Computed properties of LuVS4 (C2/c)

LuVS4 was derived from LuNbO4 (C2/c) by replacing O by S, then replacing Nb by V.

We optimised the atoms and lattice with plane-wave r2SCAN in our DFT code, keeping the symmetry. We then ran BEEF-vdW (VASP) on the result. For comparison we relaxed it with PBEsol (our DFT code) and the machine-learned potential SevenNet-0.

Computing times, on virtual CPUs of a shared AMD EPYC server
Method | k-points | One run
r2SCAN (our DFT code) | 6×6×7 | 2.1 min on 1 CPU
PBEsol (our DFT code) | 6×6×7 | 82 s on 1 CPU
BEEF-vdW (VASP) | 6×6×7 | not given
r2SCAN+SOC (our DFT code) | 6×6×7 | 3.4 min on 4 CPUs
HSE06 (our DFT code) | 6×6×7 | 84 s on 8 CPUs
SevenNet-0 | n/a | under 1 s on 1 CPU
PBEsol+DMFT (w2dynamics) | 6×6×6 | not given
One run is the wall time to compute the 12-atom cell from scratch, at fixed geometry with those k-points, plus any analysis of its bands, orbitals and charges, which differs between methods. DMFT's k-points and times are for primitive cells, which can have fewer atoms, and one run covers its bands and all the iterations of its loop.

The formation energy's elemental references include the S8 molecule. BEEF-vdW is a GGA with nonlocal correlation for dispersion forces, fitted with surface chemistry in mind. The density of states is a broadened average over interpolated bands, and can be 20% or more from the value at the Fermi level itself.

Property | Method and value
Formation energy (eV/atom) | r2SCAN gives −1.331, PBEsol gives −1.192, SevenNet-0 gives −1.118
Volume per atom (Å³) | r2SCAN gives 19.55, PBEsol gives 18.72, SevenNet-0 gives 19.43
Bulk modulus (GPa) | PBEsol gives 84, SevenNet-0 gives 73
Density of states within 0.4 eV of E_F (states/eV per atom) | r2SCAN gives 0.22, PBEsol gives 0.36, BEEF-vdW gives 0.31
Shear modulus (GPa) | PBEsol gives 34, SevenNet-0 gives 21
Debye temperature from elasticity (K) | PBEsol gives 319, SevenNet-0 gives 255
Highest phonon at Γ (cm⁻¹) | r2SCAN gives 433, PBEsol gives 426, SevenNet-0 gives 415

It has no band gap in r2SCAN, and the states at the Fermi level are mainly V d and S p. Dynamical mean-field theory (PBEsol+DMFT in w2dynamics; U = 4.9 eV and J = 0.64 eV on V d; a static U of 3 eV on S p; no 4f states) describes the paramagnet at 600 K. Such results depend on U and J, and some true Mott insulators stay metals. The paramagnet is a Fermi liquid. It has a mass enhancement of 1.1 and no large unscreened d moment.

At 0 K, r2SCAN finds no imaginary vibration at the zone centre.

The crystal is monoclinic, C2/c (No. 15), with a = 7.558 Å, b = 13.101 Å, c = 5.879 Å, β = 126.3°. Its sites are S 8f (0.125, 0.2932, 0.119), 8f (0.253, 0.0352, 0.269); V 4e (0, 0.4128, 1/4); Lu 4e (0, 0.1267, 3/4).